Relaxed structures: Ge2Si2C

Biaxial strain was applied to Ge2Si2C in the (0001) plane. Positive strain is tensile. Indices refer to the conventional cell of the ordered crystal (R3m). The atoms and the rest of the lattice relaxed, so that the only stress is the imposed one.

Ge2Si2C (R3m), relaxed in r2SCAN (our DFT code):
{"group": "R3m", "cell": {"a": 3.606, "c": 45.091}, "sites": [["C", "3a", 0, 0, 0.0942], ["C", "3a", 0, 0, 0.7071], ["Ge", "3a", 0, 0, 0.2534], ["Ge", "3a", 0, 0, 0.3065], ["Ge", "3a", 0, 0, 0.6628], ["Ge", "3a", 0, 0, 0.8974], ["Si", "3a", 0, 0, 0.0526], ["Si", "3a", 0, 0, 0.4396], ["Si", "3a", 0, 0, 0.4916], ["Si", "3a", 0, 0, 0.8447]]}

Ge2Si2C (R3m), relaxed in PBEsol (our DFT code):
{"group": "R3m", "cell": {"a": 3.577, "c": 45.303}, "sites": [["C", "3a", 0, 0, 0.2923], ["C", "3a", 0, 0, 0.9057], ["Ge", "3a", 0, 0, 0.1033], ["Ge", "3a", 0, 0, 0.3362], ["Ge", "3a", 0, 0, 0.6934], ["Ge", "3a", 0, 0, 0.7462], ["Si", "3a", 0, 0, 0.1556], ["Si", "3a", 0, 0, 0.5091], ["Si", "3a", 0, 0, 0.5609], ["Si", "3a", 0, 0, 0.9472]]}

Ge2Si2C (R3m), relaxed in HSE06 (our DFT code):
{"group": "R3m", "cell": {"a": 3.593, "c": 45.165}, "sites": [["C", "3a", 0, 0, 0.2926], ["C", "3a", 0, 0, 0.9057], ["Ge", "3a", 0, 0, 0.1029], ["Ge", "3a", 0, 0, 0.3367], ["Ge", "3a", 0, 0, 0.6934], ["Ge", "3a", 0, 0, 0.7465], ["Si", "3a", 0, 0, 0.1555], ["Si", "3a", 0, 0, 0.5087], ["Si", "3a", 0, 0, 0.5606], ["Si", "3a", 0, 0, 0.9473]]}

Ge2Si2C (R3m), relaxed in LDA (CP2K):
{"group": "R3m", "cell": {"a": 3.544, "c": 44.671}, "sites": [["C", "3a", 0, 0, 0.293], ["C", "3a", 0, 0, 0.9059], ["Ge", "3a", 0, 0, 0.1025], ["Ge", "3a", 0, 0, 0.3371], ["Ge", "3a", 0, 0, 0.6934], ["Ge", "3a", 0, 0, 0.7463], ["Si", "3a", 0, 0, 0.155], ["Si", "3a", 0, 0, 0.5086], ["Si", "3a", 0, 0, 0.5606], ["Si", "3a", 0, 0, 0.9476]]}

Ge2Si2C (R3m), -1.2% biaxial strain in the (0001) plane, relaxed in r2SCAN (our DFT code):
{"group": "R3m", "cell": {"a": 3.562, "c": 45.322}, "sites": [["C", "3a", 0, 0, 0.2928], ["C", "3a", 0, 0, 0.9059], ["Ge", "3a", 0, 0, 0.1029], ["Ge", "3a", 0, 0, 0.3369], ["Ge", "3a", 0, 0, 0.6935], ["Ge", "3a", 0, 0, 0.7463], ["Si", "3a", 0, 0, 0.1552], ["Si", "3a", 0, 0, 0.5087], ["Si", "3a", 0, 0, 0.5604], ["Si", "3a", 0, 0, 0.9474]]}

Ge2Si2C (R3m), -1.2% biaxial strain in the (0001) plane, relaxed in PBEsol (our DFT code):
{"group": "R3m", "cell": {"a": 3.534, "c": 45.67}, "sites": [["C", "3a", 0, 0, 0.0941], ["C", "3a", 0, 0, 0.7079], ["Ge", "3a", 0, 0, 0.2541], ["Ge", "3a", 0, 0, 0.3065], ["Ge", "3a", 0, 0, 0.6644], ["Ge", "3a", 0, 0, 0.8962], ["Si", "3a", 0, 0, 0.0529], ["Si", "3a", 0, 0, 0.439], ["Si", "3a", 0, 0, 0.4904], ["Si", "3a", 0, 0, 0.8444]]}

Ge2Si2C (R3m), -1.2% biaxial strain in the (0001) plane, relaxed in HSE06 (our DFT code):
{"group": "R3m", "cell": {"a": 3.55, "c": 45.395}, "sites": [["C", "3a", 0, 0, 0.0941], ["C", "3a", 0, 0, 0.7074], ["Ge", "3a", 0, 0, 0.2538], ["Ge", "3a", 0, 0, 0.3065], ["Ge", "3a", 0, 0, 0.6636], ["Ge", "3a", 0, 0, 0.8969], ["Si", "3a", 0, 0, 0.0527], ["Si", "3a", 0, 0, 0.4394], ["Si", "3a", 0, 0, 0.491], ["Si", "3a", 0, 0, 0.8447]]}

Ge2Si2C (R3m), -1.2% biaxial strain in the (0001) plane, relaxed in LDA (CP2K):
{"group": "R3m", "cell": {"a": 3.501, "c": 44.947}, "sites": [["C", "3a", 0, 0, 0.094], ["C", "3a", 0, 0, 0.7072], ["Ge", "3a", 0, 0, 0.254], ["Ge", "3a", 0, 0, 0.3065], ["Ge", "3a", 0, 0, 0.6634], ["Ge", "3a", 0, 0, 0.8972], ["Si", "3a", 0, 0, 0.0524], ["Si", "3a", 0, 0, 0.4393], ["Si", "3a", 0, 0, 0.491], ["Si", "3a", 0, 0, 0.8451]]}

Ge2Si2C (R3m), +1.2% biaxial strain in the (0001) plane, relaxed in r2SCAN (our DFT code):
{"group": "R3m", "cell": {"a": 3.649, "c": 44.894}, "sites": [["C", "3a", 0, 0, 0.293], ["C", "3a", 0, 0, 0.9057], ["Ge", "3a", 0, 0, 0.1024], ["Ge", "3a", 0, 0, 0.3374], ["Ge", "3a", 0, 0, 0.6933], ["Ge", "3a", 0, 0, 0.7468], ["Si", "3a", 0, 0, 0.1554], ["Si", "3a", 0, 0, 0.5081], ["Si", "3a", 0, 0, 0.5603], ["Si", "3a", 0, 0, 0.9475]]}

Ge2Si2C (R3m), +1.2% biaxial strain in the (0001) plane, relaxed in PBEsol (our DFT code):
{"group": "R3m", "cell": {"a": 3.62, "c": 45.031}, "sites": [["C", "3a", 0, 0, 0.0944], ["C", "3a", 0, 0, 0.7076], ["Ge", "3a", 0, 0, 0.2534], ["Ge", "3a", 0, 0, 0.3067], ["Ge", "3a", 0, 0, 0.6634], ["Ge", "3a", 0, 0, 0.8971], ["Si", "3a", 0, 0, 0.0527], ["Si", "3a", 0, 0, 0.4392], ["Si", "3a", 0, 0, 0.4913], ["Si", "3a", 0, 0, 0.8443]]}

Ge2Si2C (R3m), +1.2% biaxial strain in the (0001) plane, relaxed in HSE06 (our DFT code):
{"group": "R3m", "cell": {"a": 3.636, "c": 44.952}, "sites": [["C", "3a", 0, 0, 0.0943], ["C", "3a", 0, 0, 0.7072], ["Ge", "3a", 0, 0, 0.2532], ["Ge", "3a", 0, 0, 0.3067], ["Ge", "3a", 0, 0, 0.6629], ["Ge", "3a", 0, 0, 0.8974], ["Si", "3a", 0, 0, 0.0526], ["Si", "3a", 0, 0, 0.4395], ["Si", "3a", 0, 0, 0.4917], ["Si", "3a", 0, 0, 0.8444]]}

Ge2Si2C (R3m), +1.2% biaxial strain in the (0001) plane, relaxed in LDA (CP2K):
{"group": "R3m", "cell": {"a": 3.586, "c": 44.431}, "sites": [["C", "3a", 0, 0, 0.0943], ["C", "3a", 0, 0, 0.7069], ["Ge", "3a", 0, 0, 0.2534], ["Ge", "3a", 0, 0, 0.3067], ["Ge", "3a", 0, 0, 0.6626], ["Ge", "3a", 0, 0, 0.8978], ["Si", "3a", 0, 0, 0.0523], ["Si", "3a", 0, 0, 0.4395], ["Si", "3a", 0, 0, 0.4917], ["Si", "3a", 0, 0, 0.8448]]}

Ge2Si2C (R3m), +2.4% biaxial strain in the (0001) plane, relaxed in r2SCAN (our DFT code):
{"group": "R3m", "cell": {"a": 3.692, "c": 44.71}, "sites": [["C", "3a", 0, 0, 0.0945], ["C", "3a", 0, 0, 0.7069], ["Ge", "3a", 0, 0, 0.2529], ["Ge", "3a", 0, 0, 0.3068], ["Ge", "3a", 0, 0, 0.6623], ["Ge", "3a", 0, 0, 0.8977], ["Si", "3a", 0, 0, 0.0525], ["Si", "3a", 0, 0, 0.4398], ["Si", "3a", 0, 0, 0.4922], ["Si", "3a", 0, 0, 0.8444]]}

Ge2Si2C (R3m), +2.4% biaxial strain in the (0001) plane, relaxed in PBEsol (our DFT code):
{"group": "R3m", "cell": {"a": 3.662, "c": 44.798}, "sites": [["C", "3a", 0, 0, 0.2925], ["C", "3a", 0, 0, 0.9055], ["Ge", "3a", 0, 0, 0.1027], ["Ge", "3a", 0, 0, 0.337], ["Ge", "3a", 0, 0, 0.6932], ["Ge", "3a", 0, 0, 0.7469], ["Si", "3a", 0, 0, 0.1558], ["Si", "3a", 0, 0, 0.5084], ["Si", "3a", 0, 0, 0.5607], ["Si", "3a", 0, 0, 0.9474]]}

Ge2Si2C (R3m), +2.4% biaxial strain in the (0001) plane, relaxed in HSE06 (our DFT code):
{"group": "R3m", "cell": {"a": 3.679, "c": 44.757}, "sites": [["C", "3a", 0, 0, 0.2929], ["C", "3a", 0, 0, 0.9056], ["Ge", "3a", 0, 0, 0.1024], ["Ge", "3a", 0, 0, 0.3375], ["Ge", "3a", 0, 0, 0.6931], ["Ge", "3a", 0, 0, 0.747], ["Si", "3a", 0, 0, 0.1556], ["Si", "3a", 0, 0, 0.508], ["Si", "3a", 0, 0, 0.5603], ["Si", "3a", 0, 0, 0.9475]]}

Ge2Si2C (R3m), +2.4% biaxial strain in the (0001) plane, relaxed in LDA (CP2K):
{"group": "R3m", "cell": {"a": 3.629, "c": 44.229}, "sites": [["C", "3a", 0, 0, 0.2932], ["C", "3a", 0, 0, 0.9056], ["Ge", "3a", 0, 0, 0.102], ["Ge", "3a", 0, 0, 0.3377], ["Ge", "3a", 0, 0, 0.6932], ["Ge", "3a", 0, 0, 0.7469], ["Si", "3a", 0, 0, 0.1553], ["Si", "3a", 0, 0, 0.508], ["Si", "3a", 0, 0, 0.5605], ["Si", "3a", 0, 0, 0.9477]]}

Ge2Si2C (R3m), +2.4% biaxial strain in the (0001) plane, other dimensions held, relaxed in r2SCAN (our DFT code):
{"group": "R3m", "cell": {"a": 3.692, "c": 45.09}, "sites": [["C", "3a", 0, 0, 0.0943], ["C", "3a", 0, 0, 0.7069], ["Ge", "3a", 0, 0, 0.253], ["Ge", "3a", 0, 0, 0.3068], ["Ge", "3a", 0, 0, 0.6624], ["Ge", "3a", 0, 0, 0.8977], ["Si", "3a", 0, 0, 0.0526], ["Si", "3a", 0, 0, 0.4398], ["Si", "3a", 0, 0, 0.4921], ["Si", "3a", 0, 0, 0.8445]]}

Ge2Si2C (R3m), +2.4% biaxial strain in the (0001) plane, other dimensions held, relaxed in PBEsol (our DFT code):
{"group": "R3m", "cell": {"a": 3.662, "c": 45.303}, "sites": [["C", "3a", 0, 0, 0.2926], ["C", "3a", 0, 0, 0.9057], ["Ge", "3a", 0, 0, 0.1027], ["Ge", "3a", 0, 0, 0.3369], ["Ge", "3a", 0, 0, 0.6932], ["Ge", "3a", 0, 0, 0.7467], ["Si", "3a", 0, 0, 0.1557], ["Si", "3a", 0, 0, 0.5085], ["Si", "3a", 0, 0, 0.5606], ["Si", "3a", 0, 0, 0.9473]]}

Ge2Si2C (R3m), +2.4% biaxial strain in the (0001) plane, other dimensions held, relaxed in HSE06 (our DFT code):
{"group": "R3m", "cell": {"a": 3.679, "c": 45.16}, "sites": [["C", "3a", 0, 0, 0.293], ["C", "3a", 0, 0, 0.9058], ["Ge", "3a", 0, 0, 0.1024], ["Ge", "3a", 0, 0, 0.3374], ["Ge", "3a", 0, 0, 0.6931], ["Ge", "3a", 0, 0, 0.7469], ["Si", "3a", 0, 0, 0.1556], ["Si", "3a", 0, 0, 0.508], ["Si", "3a", 0, 0, 0.5603], ["Si", "3a", 0, 0, 0.9474]]}

Ge2Si2C (R3m), +2.4% biaxial strain in the (0001) plane, other dimensions held, relaxed in LDA (CP2K):
{"group": "R3m", "cell": {"a": 3.629, "c": 44.673}, "sites": [["C", "3a", 0, 0, 0.2932], ["C", "3a", 0, 0, 0.9058], ["Ge", "3a", 0, 0, 0.1021], ["Ge", "3a", 0, 0, 0.3376], ["Ge", "3a", 0, 0, 0.6932], ["Ge", "3a", 0, 0, 0.7468], ["Si", "3a", 0, 0, 0.1552], ["Si", "3a", 0, 0, 0.508], ["Si", "3a", 0, 0, 0.5604], ["Si", "3a", 0, 0, 0.9477]]}
